Relaxed structures: BaGeO3

In BaGeO3, a fraction x of the Ge atoms was replaced by Si. Every composition used one cell of 20 atoms with 4 of these sites, and the atoms and the lattice relaxed.

BaGeO3 (P212121), relaxed in PBEsol (Quantum ESPRESSO):
{"group": "P2_12_12_1", "cell": {"a": 4.574, "b": 5.708, "c": 12.862}, "sites": [["Ba", "4a", 0.2246, 0.1802, 0.3612], ["Ge", "4a", 0.1765, 0.8089, 0.5766], ["O", "4a", 0.2156, 0.2866, 0.9478], ["O", "4a", 0.2366, 0.1073, 0.5871], ["O", "4a", 0.2453, 0.6167, 0.6772]]}

BaSiO3 (P212121), relaxed in PBEsol (Quantum ESPRESSO):
{"group": "P2_12_12_1", "cell": {"a": 4.555, "b": 5.581, "c": 12.456}, "sites": [["Ba", "4a", 0.2292, 0.1844, 0.3584], ["O", "4a", 0.1817, 0.2807, 0.9554], ["O", "4a", 0.2406, 0.0826, 0.5934], ["O", "4a", 0.2453, 0.6171, 0.6685], ["Si", "4a", 0.1763, 0.8029, 0.5734]]}
